PtAuBi3 (P21/m)

This crystal was built from NiAuBi3 (P21/m) by replacing Ni by Pt.

Method
We optimised the atoms and lattice with plane-wave r2SCAN in our DFT code, keeping the symmetry. For comparison we relaxed it with the hybrid HSE06 (our DFT code), PBEsol (our DFT code) and the machine-learned potential PET-OMat-S.

Computing times, on virtual CPUs of a shared Intel Xeon server
Method | k-points | One run
r2SCAN (our DFT code) | 4×7×4 | 2.8 min on 1 CPU
PBEsol (our DFT code) | 4×7×4 | 1.8 min on 1 CPU
r2SCAN (our DFT code, second run) | 4×7×4 | 1.8 min on 1 CPU
HISS (our DFT code) | 4×7×4 | 2.2 min on 6 CPUs
HSE06 (our DFT code) | 4×7×4 | 2.1 min on 6 CPUs
PET-OMat-S | n/a | under 1 s on 1 CPU
One run is the wall time to compute the 10-atom cell from scratch, at fixed geometry with those k-points, plus any analysis of its bands, orbitals and charges, which differs between methods.

HSE06 tends to make a metal's bands too wide and its moments too large, so a GGA is often nearer to measurement. The density of states is a broadened average over interpolated bands, and can be 20% or more from the value at the Fermi level itself.

Structure
The crystal is monoclinic (P21/m). Its primitive cell in POSCAR format:
PtAuBi3
1.0
0 -0.9856 7.7456
4.1044 0 0
0 8.1932 0.1933
Pt Au Bi
2 2 6
Direct
0.0731 0.75 0.1103
0.9269 0.25 0.8897
0.3973 0.75 0.7201
0.6027 0.25 0.2799
0.0276 0.75 0.6867
0.9724 0.25 0.3133
0.3593 0.75 0.3453
0.6407 0.25 0.6547
0.7134 0.75 0.023
0.2866 0.25 0.977

Properties
Property | r2SCAN | HSE06 | PBEsol | PET-OMat-S
Formation energy (eV/atom) | −0.105 | −0.166 | −0.140 | −0.121
Volume per atom (Å³) | 26.13 | 25.92 | 25.26 | 27.04
Bulk modulus (GPa) | n/a | n/a | 66 | 44
Density of states at E_F (states/eV per atom) | 0.39 | 0.35 | 0.42 | n/a
Highest phonon at Γ (cm⁻¹) | 136 | n/a | 140 | 126

It has no band gap in r2SCAN. It has none in HISS or HSE06 either. GAM in the program VASP disagrees on the volume per atom, giving 29.48 Å³.

Stability
At 0 K, r2SCAN finds no imaginary vibration at the zone centre.